Relaxed structures: CuAuSn

A uniaxial stress strained CuAuSn along [110]. Positive strain is tensile. The atoms and the rest of the lattice relaxed, so that the only stress is the imposed one.

CuAuSn (I4/mmm), relaxed in AM05 (VASP):
{"group": "I4/mmm", "cell": {"a": 4.069, "c": 12.784}, "sites": [["Au", "4e", 0, 0, 0.1306], ["Cu", "4c", 0, 0.5, 0], ["Sn", "4e", 0, 0, 0.3439]]}

CuAuSn (I4/mmm), relaxed in MS0 (VASP):
{"group": "I4/mmm", "cell": {"a": 4.057, "c": 12.734}, "sites": [["Au", "4e", 0, 0, 0.1303], ["Cu", "4c", 0, 0.5, 0], ["Sn", "4e", 0, 0, 0.3436]]}

CuAuSn (I4/mmm), relaxed in optB88-vdW (SIESTA):
{"group": "I4/mmm", "cell": {"a": 4.182, "c": 13.101}, "sites": [["Au", "4e", 0, 0, 0.1277], ["Cu", "4c", 0, 0.5, 0], ["Sn", "4e", 0, 0, 0.3426]]}

CuAuSn (I4/mmm), +1.5% uniaxial strain along [110], relaxed in r2SCAN (our DFT code):
{"group": "Fmmm", "cell": {"a": 5.807, "b": 5.914, "c": 12.706}, "sites": [["Au", "8i", 0, 0, 0.1305], ["Cu", "8e", 0.25, 0.25, 0], ["Sn", "8i", 0, 0, 0.3464]]}

CuAuSn (I4/mmm), +1.5% uniaxial strain along [110], relaxed in PBEsol (our DFT code):
{"group": "Fmmm", "cell": {"a": 5.749, "b": 5.859, "c": 12.703}, "sites": [["Au", "8i", 0, 0, 0.1299], ["Cu", "8e", 0.25, 0.25, 0], ["Sn", "8i", 0, 0, 0.345]]}

CuAuSn (I4/mmm), +1.5% uniaxial strain along [110], relaxed in r2SCAN+SOC (our DFT code):
{"group": "Fmmm", "cell": {"a": 5.783, "b": 5.889, "c": 12.731}, "sites": [["Au", "8i", 0, 0, 0.1301], ["Cu", "8e", 0.25, 0.25, 0], ["Sn", "8i", 0, 0, 0.345]]}

CuAuSn (I4/mmm), +1.5% uniaxial strain along [110], relaxed in optB88-vdW (SIESTA):
{"group": "Fmmm", "cell": {"a": 5.895, "b": 6.003, "c": 13.015}, "sites": [["Au", "8i", 0, 0, 0.1274], ["Cu", "8e", 0.25, 0.25, 0], ["Sn", "8i", 0, 0, 0.3432]]}

CuAuSn (I4/mmm), +3% uniaxial strain along [110], relaxed in r2SCAN (our DFT code):
{"group": "Fmmm", "cell": {"a": 5.784, "b": 6.002, "c": 12.634}, "sites": [["Au", "8i", 0, 0, 0.13], ["Cu", "8e", 0.25, 0.25, 0], ["Sn", "8i", 0, 0, 0.347]]}

CuAuSn (I4/mmm), +3% uniaxial strain along [110], relaxed in PBEsol (our DFT code):
{"group": "Fmmm", "cell": {"a": 5.73, "b": 5.945, "c": 12.624}, "sites": [["Au", "8i", 0, 0, 0.1295], ["Cu", "8e", 0.25, 0.25, 0], ["Sn", "8i", 0, 0, 0.3456]]}

CuAuSn (I4/mmm), +3% uniaxial strain along [110], relaxed in r2SCAN+SOC (our DFT code):
{"group": "Fmmm", "cell": {"a": 5.761, "b": 5.976, "c": 12.654}, "sites": [["Au", "8i", 0, 0, 0.1297], ["Cu", "8e", 0.25, 0.25, 0], ["Sn", "8i", 0, 0, 0.3456]]}

CuAuSn (I4/mmm), +3% uniaxial strain along [110], relaxed in optB88-vdW (SIESTA):
{"group": "Fmmm", "cell": {"a": 5.883, "b": 6.092, "c": 12.923}, "sites": [["Au", "8i", 0, 0, 0.127], ["Cu", "8e", 0.25, 0.25, 0], ["Sn", "8i", 0, 0, 0.344]]}

CuAuSn (I4/mmm), +4.5% uniaxial strain along [110], relaxed in r2SCAN (our DFT code):
{"group": "Fmmm", "cell": {"a": 5.762, "b": 6.089, "c": 12.574}, "sites": [["Au", "8i", 0, 0, 0.1296], ["Cu", "8e", 0.25, 0.25, 0], ["Sn", "8i", 0, 0, 0.3475]]}

CuAuSn (I4/mmm), +4.5% uniaxial strain along [110], relaxed in PBEsol (our DFT code):
{"group": "Fmmm", "cell": {"a": 5.717, "b": 6.032, "c": 12.548}, "sites": [["Au", "8i", 0, 0, 0.1289], ["Cu", "8e", 0.25, 0.25, 0], ["Sn", "8i", 0, 0, 0.3462]]}

CuAuSn (I4/mmm), +4.5% uniaxial strain along [110], relaxed in AM05 (VASP):
{"group": "Fmmm", "cell": {"a": 5.7, "b": 6.014, "c": 12.554}, "sites": [["Au", "8i", 0, 0, 0.1294], ["Cu", "8e", 0.25, 0.25, 0], ["Sn", "8i", 0, 0, 0.3459]]}

CuAuSn (I4/mmm), +4.5% uniaxial strain along [110], relaxed in r2SCAN+SOC (our DFT code):
{"group": "Fmmm", "cell": {"a": 5.738, "b": 6.063, "c": 12.593}, "sites": [["Au", "8i", 0, 0, 0.1292], ["Cu", "8e", 0.25, 0.25, 0], ["Sn", "8i", 0, 0, 0.346]]}

CuAuSn (I4/mmm), +4.5% uniaxial strain along [110], relaxed in MS0 (VASP):
{"group": "Fmmm", "cell": {"a": 5.669, "b": 5.995, "c": 12.512}, "sites": [["Au", "8i", 0, 0, 0.129], ["Cu", "8e", 0.25, 0.25, 0], ["Sn", "8i", 0, 0, 0.3453]]}

CuAuSn (I4/mmm), +4.5% uniaxial strain along [110], relaxed in HSE06 (our DFT code):
{"group": "Fmmm", "cell": {"a": 5.717, "b": 6.081, "c": 12.825}, "sites": [["Au", "8i", 0, 0, 0.1304], ["Cu", "8e", 0.25, 0.25, 0], ["Sn", "8i", 0, 0, 0.3447]]}

CuAuSn (I4/mmm), +4.5% uniaxial strain along [110], relaxed in optB88-vdW (SIESTA):
{"group": "Fmmm", "cell": {"a": 5.869, "b": 6.181, "c": 12.841}, "sites": [["Au", "8i", 0, 0, 0.1266], ["Cu", "8e", 0.25, 0.25, 0], ["Sn", "8i", 0, 0, 0.3446]]}

CuAuSn (I4/mmm), +4.5% uniaxial strain along [110], other dimensions held, relaxed in r2SCAN (our DFT code):
{"group": "Fmmm", "cell": {"a": 5.827, "b": 6.089, "c": 12.792}, "sites": [["Au", "8i", 0, 0, 0.129], ["Cu", "8e", 0.25, 0.25, 0], ["Sn", "8i", 0, 0, 0.3466]]}

CuAuSn (I4/mmm), +4.5% uniaxial strain along [110], other dimensions held, relaxed in PBEsol (our DFT code):
{"group": "Fmmm", "cell": {"a": 5.772, "b": 6.032, "c": 12.78}, "sites": [["Au", "8i", 0, 0, 0.1282], ["Cu", "8e", 0.25, 0.25, 0], ["Sn", "8i", 0, 0, 0.3451]]}

CuAuSn (I4/mmm), +4.5% uniaxial strain along [110], other dimensions held, relaxed in r2SCAN+SOC (our DFT code):
{"group": "Fmmm", "cell": {"a": 5.802, "b": 6.063, "c": 12.812}, "sites": [["Au", "8i", 0, 0, 0.1286], ["Cu", "8e", 0.25, 0.25, 0], ["Sn", "8i", 0, 0, 0.3451]]}

CuAuSn (I4/mmm), +4.5% uniaxial strain along [110], other dimensions held, relaxed in optB88-vdW (SIESTA):
{"group": "Fmmm", "cell": {"a": 5.915, "b": 6.181, "c": 13.101}, "sites": [["Au", "8i", 0, 0, 0.1255], ["Cu", "8e", 0.25, 0.25, 0], ["Sn", "8i", 0, 0, 0.3431]]}
